Ga4Al2N5Sb (Pm)

Ga4Al2N5Sb was built from Ga4Al2As5Sb (Pm; itself made from GaAs by substitution) by replacing As by N.

Method
The geometry is from PBEsol (our DFT code, 420 eV cutoff) under symmetry constraints. Values from the machine-learned potential PET-MAD-S 1.6 follow a separate relaxation.

Computing times, on virtual CPUs of a shared Intel Xeon (Granite Rapids) server
Method | k-points | One run
PBEsol (our DFT code) | 5×9×4 | 2 min on 1 CPU
LAK (VASP) | 5×9×4 | not given
HSE06 (our DFT code) | 3×5×2 | 57 s on 8 CPUs
PET-MAD-S 1.6 | n/a | under 1 s on 1 CPU
One run is the wall time to compute the 12-atom cell from scratch, at fixed geometry with those k-points, plus any analysis of its bands, orbitals and charges, which differs between methods.

The density of states is a broadened average over interpolated bands, and can be 20% or more from the value at the Fermi level itself.

Properties
Formation energy (eV/atom): PBEsol gives −0.365, PET-MAD-S 1.6 gives −0.465
Volume per atom (Å³): PBEsol gives 13.32, PET-MAD-S 1.6 gives 13.26
Bulk modulus (GPa): PBEsol gives 121, PET-MAD-S 1.6 gives 133
Density of states within 0.4 eV of E_F (states/eV per atom): PBEsol gives 0.11
Shear modulus (GPa): PBEsol gives 67, PET-MAD-S 1.6 gives 76
Highest phonon at Γ (cm⁻¹): PBEsol gives 704, PET-MAD-S 1.6 gives 750

It has no band gap in PBEsol. With 7×12×5 k-points in place of 5×9×4, PBEsol gives a density of states within 0.4 eV of E_F of 0.09 states/eV per atom.

Stability
At 0 K, PBEsol finds no imaginary vibration at the zone centre.

Structure
The crystal is monoclinic, Pm (No. 6), with a = 5.908 Å, b = 3.236 Å, c = 8.360 Å, β = 90.6°. Its sites are Al 1a (0.934, 0, 0.943), 1b (0.563, 1/2, 0.983); Ga 1a (0.660, 0, 0.330), 1b (0.821, 1/2, 0.653), 1a (0.341, 0, 0.681), 1b (0.160, 1/2, 0.395); N 1a (0.994, 0, 0.724), 1a (0.674, 0, 0.071), 1b (0.818, 1/2, 0.419), 1a (0.340, 0, 0.447), 1b (0.513, 1/2, 0.755); Sb 1b (0.181, 1/2, 0.098).